Relaxed structures: Hf4ZrC2N3

Films of Hf4ZrC2N3 were cut with (100) or (110) faces. Each has the bulk's composition, and bare surfaces. Indices refer to the conventional cell of the ordered crystal (C2/m). The in-plane lattice was held at the bulk's, and all atoms relaxed.

The (110) surface of Hf4ZrC2N3 (C2/m), 9.1 Å film, relaxed in r2SCAN:
30
Lattice="5.6083 0.0001 0 -1.8847 7.0269 0 0 0 21.551" pbc="T T F"
C 0.975 0.816 6.624
Hf 2.733 4.397 6.736
Hf -0.057 6.049 7.174
N 3.647 2.66 7.261
Zr 4.687 0.65 7.52
N 1.03 4.026 7.794
Hf 1.813 1.93 8.238
N 3.716 5.439 8.303
C 0.885 6.957 8.902
Hf -0.891 3.478 8.951
C -0.01 1.511 9.511
Hf 1.839 5.05 9.589
N 2.807 3.034 10.174
Hf -0.993 6.546 10.175
Zr 3.734 0.996 10.776
N -0.013 4.509 10.776
Hf 0.968 2.472 11.376
N 2.776 5.984 11.377
C 1.87 0.48 12.04
Hf 3.744 3.968 11.962
C 4.698 2.061 12.649
Hf 0.865 5.54 12.6
N 1.867 3.579 13.248
Hf 0.047 0.061 13.313
N -1.055 4.991 13.757
Zr 2.781 1.341 14.031
N 1.936 6.358 14.29
Hf 0.032 2.969 14.377
Hf 2.85 4.622 14.816
C 0.885 1.175 14.927

The (110) surface of Hf4ZrC2N3 (C2/m), 9.1 Å film, relaxed in PBEsol:
30
Lattice="5.5752 0 0 -1.8737 6.9774 0 0 0 21.551" pbc="T T F"
C 0.963 0.805 6.644
Hf 2.736 4.366 6.748
Hf -0.064 5.987 7.222
N 3.632 2.639 7.27
Zr 4.66 0.638 7.595
N 1.02 4.002 7.782
Hf 1.808 1.932 8.262
N 3.694 5.423 8.321
C 0.886 6.914 8.916
Hf -0.887 3.468 8.966
C -0.013 1.496 9.517
Hf 1.842 5.008 9.595
N 2.788 3.001 10.167
Hf -0.983 6.493 10.185
Zr 3.712 0.989 10.776
N -0.013 4.477 10.776
Hf 0.958 2.461 11.366
N 2.762 5.953 11.384
C 1.861 0.481 12.034
Hf 3.708 3.946 11.956
C 4.664 2.04 12.635
Hf 0.862 5.487 12.585
N 1.856 3.531 13.23
Hf 0.04 0.045 13.289
N -1.046 4.953 13.769
Zr 2.764 1.339 13.956
Hf 0.039 2.968 14.329
N 1.918 6.316 14.281
Hf 2.813 4.588 14.803
C 0.886 1.172 14.907
